Relaxed structures: Mg2PtGaO6

One point defect at a time was put into Mg2PtGaO6: O vacancy (site 2 of 2); Mg vacancy (site 1 of 2); Ga-on-Pt antisite. The perfect cell has 40 atoms. Its lattice was held, and the atoms relaxed.

A neutral O vacancy (site 2 of 2) in Mg2PtGaO6 (R3), 40-atom cell, relaxed in r2SCAN:
39
Lattice="0 -5.8942 -4.5219 5.1045 -2.9471 4.5219 -5.1045 -2.9471 4.5219" pbc="T T T"
Mg -2.554 -7.384 -2.197
Mg -0.019 -2.949 -2.199
Mg 2.559 -7.384 -2.113
O -0.666 -7.516 -1.487
O -1.013 -4.521 -1.451
O 1.707 -5.698 -1.443
Pt 0 -5.89 -0.432
Mg -2.54 -4.437 0.006
Mg 2.543 -4.44 0.009
Mg 0.048 -8.759 0.11
O -1.815 -8.911 0.782
O 3.261 -8.943 0.812
O -4.253 -7.204 0.823
O 0.915 -7.186 0.818
O 3.554 -5.966 0.831
O -1.533 -5.941 0.911
O 0.676 -4.504 0.891
O -1.67 -2.816 0.86
O 1.062 -1.381 0.904
Ga 0.082 -2.837 1.591
Ga -2.558 -7.391 1.703
Ga 2.61 -7.392 1.72
Mg 0.101 -6.05 2.256
O -3.582 -3.052 3.041
O -0.69 -10.381 3.06
O 1.696 -8.673 3.057
O -1.012 -7.446 3.08
O -3.285 -5.97 3.096
O 1.874 -6.009 3.084
O 4.252 -4.238 3.085
O 1.416 -3.109 3.079
Pt 0.006 -8.831 4.097
Pt -2.63 -4.425 4.097
Pt 2.538 -4.449 4.087
Mg -0.034 -11.723 4.479
O 0.72 -7.445 5.337
O 0.928 -4.531 5.285
O -1.775 -5.738 5.377
Ga -0.042 -5.911 6.215

A neutral O vacancy (site 2 of 2) in Mg2PtGaO6 (R3), 40-atom cell, relaxed in PBEsol:
39
Lattice="0 -5.9073 -4.511 5.1158 -2.9536 4.511 -5.1158 -2.9536 4.511" pbc="T T T"
Mg -2.56 -7.397 -2.181
Mg -0.019 -2.956 -2.184
Mg 2.561 -7.405 -2.097
O -0.658 -7.509 -1.482
O 1.698 -5.708 -1.439
O -1.014 -4.536 -1.445
Pt 0 -5.903 -0.429
Mg -2.549 -4.446 0.01
Mg 2.55 -4.448 0.015
Mg 0.046 -8.785 0.111
O 3.265 -8.967 0.808
O -1.821 -8.933 0.769
O -4.265 -7.217 0.816
O 0.906 -7.197 0.818
O 3.566 -5.979 0.825
O -1.528 -5.951 0.905
O 0.676 -4.522 0.887
O -1.681 -2.815 0.858
O 1.067 -1.382 0.92
Ga 0.081 -2.846 1.574
Ga -2.562 -7.407 1.689
Ga 2.612 -7.406 1.708
Mg 0.092 -6.054 2.275
O -0.685 -10.403 3.049
O 1.692 -8.687 3.049
O -3.582 -3.072 3.028
O -1.019 -7.477 3.072
O -3.279 -5.977 3.082
O 1.885 -6.018 3.076
O 4.255 -4.245 3.08
O 1.42 -3.124 3.075
Pt 0.005 -8.854 4.084
Pt 2.544 -4.458 4.078
Pt -2.625 -4.434 4.081
Mg -0.031 -11.757 4.475
O 0.718 -7.469 5.321
O 0.939 -4.543 5.272
O -1.78 -5.745 5.361
Ga -0.043 -5.927 6.191

A neutral O vacancy (site 2 of 2) in Mg2PtGaO6 (R3), 40-atom cell, relaxed in r2SCAN+D3(BJ):
39
Lattice="0 -5.8769 -4.5034 5.0895 -2.9384 4.5034 -5.0895 -2.9384 4.5034" pbc="T T T"
Mg -2.546 -7.361 -2.189
Mg -0.019 -2.94 -2.19
Mg 2.552 -7.364 -2.107
O -0.666 -7.494 -1.482
O 1.702 -5.685 -1.437
O -1.009 -4.505 -1.445
Pt -0.001 -5.873 -0.429
Mg -2.534 -4.424 0.006
Mg 2.533 -4.427 0.011
Mg 0.047 -8.734 0.108
O -1.808 -8.883 0.78
O 3.255 -8.916 0.81
O -4.241 -7.186 0.821
O 0.909 -7.166 0.818
O 3.541 -5.947 0.828
O -1.531 -5.919 0.911
O 0.675 -4.49 0.89
O -1.667 -2.81 0.858
O 1.06 -1.377 0.897
Ga 0.081 -2.828 1.585
Ga -2.551 -7.368 1.698
Ga 2.601 -7.369 1.714
Mg 0.096 -6.024 2.252
O -0.689 -10.352 3.045
O 1.693 -8.649 3.044
O -3.57 -3.04 3.026
O -1.01 -7.422 3.068
O -3.277 -5.957 3.082
O 1.866 -5.993 3.07
O 4.243 -4.228 3.073
O 1.413 -3.098 3.064
Pt 0.006 -8.806 4.079
Pt -2.616 -4.412 4.074
Pt 2.531 -4.436 4.07
Mg -0.032 -11.69 4.461
O 0.72 -7.424 5.317
O 0.922 -4.517 5.261
O -1.768 -5.724 5.354
Ga -0.041 -5.894 6.19

A neutral Mg vacancy (site 1 of 2) in Mg2PtGaO6 (R3), 40-atom cell, relaxed in r2SCAN:
{"group": "R3", "cell": {"a": 10.209, "c": 13.566}, "sites": [["Ga", "3a", 0, 0, 0.799], ["Ga", "9b", 0.0019, 0.5006, 0.7922], ["Mg", "3a", 0, 0, 0.5091], ["Mg", "9b", 0.1673, 0.8311, 0.84], ["Mg", "9b", 0.1677, 0.3357, 0.3349], ["O", "9b", 0.0184, 0.6739, 0.727], ["O", "9b", 0.019, 0.3434, 0.2274], ["O", "9b", 0.022, 0.1765, 0.726], ["O", "9b", 0.0226, 0.8466, 0.2272], ["O", "9b", 0.1516, 0.6727, 0.2275], ["O", "9b", 0.1534, 0.4747, 0.7276], ["O", "9b", 0.1568, 0.0081, 0.3952], ["O", "9b", 0.1685, 0.1491, 0.8858], ["Pt", "3a", 0, 0, 0.3031], ["Pt", "9b", 0.1692, 0.3393, 0.6357]]}

A neutral Mg vacancy (site 1 of 2) in Mg2PtGaO6 (R3), 40-atom cell, relaxed in PBEsol:
{"group": "R3", "cell": {"a": 10.232, "c": 13.533}, "sites": [["Ga", "3a", 0, 0, 0.7998], ["Ga", "9b", 0.0022, 0.5006, 0.7914], ["Mg", "3a", 0, 0, 0.5102], ["Mg", "9b", 0.1674, 0.8311, 0.8409], ["Mg", "9b", 0.1678, 0.3359, 0.3353], ["O", "9b", 0.0189, 0.6746, 0.7265], ["O", "9b", 0.0194, 0.3445, 0.2275], ["O", "9b", 0.0224, 0.1769, 0.726], ["O", "9b", 0.023, 0.8476, 0.2274], ["O", "9b", 0.1508, 0.6726, 0.2272], ["O", "9b", 0.1545, 0.4753, 0.7274], ["O", "9b", 0.1562, 0.0079, 0.395], ["O", "9b", 0.1694, 0.1494, 0.8855], ["Pt", "3a", 0, 0, 0.3032], ["Pt", "9b", 0.1689, 0.3387, 0.6357]]}

A neutral Mg vacancy (site 1 of 2) in Mg2PtGaO6 (R3), 40-atom cell, relaxed in r2SCAN+D3(BJ):
{"group": "R3", "cell": {"a": 10.179, "c": 13.51}, "sites": [["Ga", "3a", 0, 0, 0.7992], ["Ga", "9b", 0.002, 0.5005, 0.7923], ["Mg", "3a", 0, 0, 0.5092], ["Mg", "9b", 0.1674, 0.8311, 0.84], ["Mg", "9b", 0.1677, 0.3357, 0.335], ["O", "9b", 0.0181, 0.6739, 0.727], ["O", "9b", 0.0189, 0.3432, 0.2273], ["O", "9b", 0.0218, 0.1766, 0.7262], ["O", "9b", 0.0224, 0.8464, 0.2272], ["O", "9b", 0.1518, 0.6729, 0.2274], ["O", "9b", 0.1543, 0.476, 0.7274], ["O", "9b", 0.1569, 0.0079, 0.3953], ["O", "9b", 0.1681, 0.1493, 0.8858], ["Pt", "3a", 0, 0, 0.3031], ["Pt", "9b", 0.1693, 0.3394, 0.6356]]}

A neutral Ga-on-Pt antisite in Mg2PtGaO6 (R3), 40-atom cell, relaxed in r2SCAN:
{"group": "R3", "cell": {"a": 10.209, "c": 13.566}, "sites": [["Ga", "3a", 0, 0, 0.2889], ["Ga", "3a", 0, 0, 0.7923], ["Ga", "9b", 0.0025, 0.5019, 0.7923], ["Mg", "3a", 0, 0, 0.0006], ["Mg", "3a", 0, 0, 0.4942], ["Mg", "9b", 0.0099, 0.5029, 0.0027], ["Mg", "9b", 0.1649, 0.8272, 0.843], ["O", "9b", 0.0156, 0.1753, 0.7273], ["O", "9b", 0.017, 0.3464, 0.2282], ["O", "9b", 0.0177, 0.6789, 0.7273], ["O", "9b", 0.0297, 0.8476, 0.2251], ["O", "9b", 0.1538, 0.6688, 0.2266], ["O", "9b", 0.1587, 0.1462, 0.8941], ["O", "9b", 0.161, 0.4804, 0.7281], ["O", "9b", 0.1629, 0.0188, 0.3941], ["Pt", "9b", 0.002, 0.5008, 0.303]]}

A neutral Ga-on-Pt antisite in Mg2PtGaO6 (R3), 40-atom cell, relaxed in PBEsol:
{"group": "R3", "cell": {"a": 10.232, "c": 13.533}, "sites": [["Ga", "3a", 0, 0, 0.2887], ["Ga", "3a", 0, 0, 0.7918], ["Ga", "9b", 0.0023, 0.5018, 0.7918], ["Mg", "3a", 0, 0, 0.0012], ["Mg", "3a", 0, 0, 0.4947], ["Mg", "9b", 0.0099, 0.5027, 0.0029], ["Mg", "9b", 0.165, 0.8272, 0.844], ["O", "9b", 0.0162, 0.1761, 0.7272], ["O", "9b", 0.0172, 0.3471, 0.2281], ["O", "9b", 0.0178, 0.6795, 0.7271], ["O", "9b", 0.0304, 0.8478, 0.2248], ["O", "9b", 0.1533, 0.6684, 0.2266], ["O", "9b", 0.1593, 0.1459, 0.8942], ["O", "9b", 0.1613, 0.48, 0.7281], ["O", "9b", 0.1626, 0.0192, 0.3937], ["Pt", "9b", 0.002, 0.5008, 0.3031]]}

A neutral Ga-on-Pt antisite in Mg2PtGaO6 (R3), 40-atom cell, relaxed in r2SCAN+D3(BJ):
{"group": "R3", "cell": {"a": 10.179, "c": 13.51}, "sites": [["Ga", "3a", 0, 0, 0.2891], ["Ga", "3a", 0, 0, 0.7925], ["Ga", "9b", 0.0022, 0.5017, 0.7924], ["Mg", "3a", 0, 0, 0.0008], ["Mg", "3a", 0, 0, 0.4943], ["Mg", "9b", 0.0098, 0.5029, 0.0026], ["Mg", "9b", 0.1651, 0.8273, 0.843], ["O", "9b", 0.0154, 0.1753, 0.7274], ["O", "9b", 0.0171, 0.3464, 0.2279], ["O", "9b", 0.0174, 0.6789, 0.7275], ["O", "9b", 0.0295, 0.8474, 0.2251], ["O", "9b", 0.1544, 0.6694, 0.2266], ["O", "9b", 0.1586, 0.1464, 0.8941], ["O", "9b", 0.1611, 0.4807, 0.7281], ["O", "9b", 0.1627, 0.0186, 0.3939], ["Pt", "9b", 0.0021, 0.5009, 0.303]]}
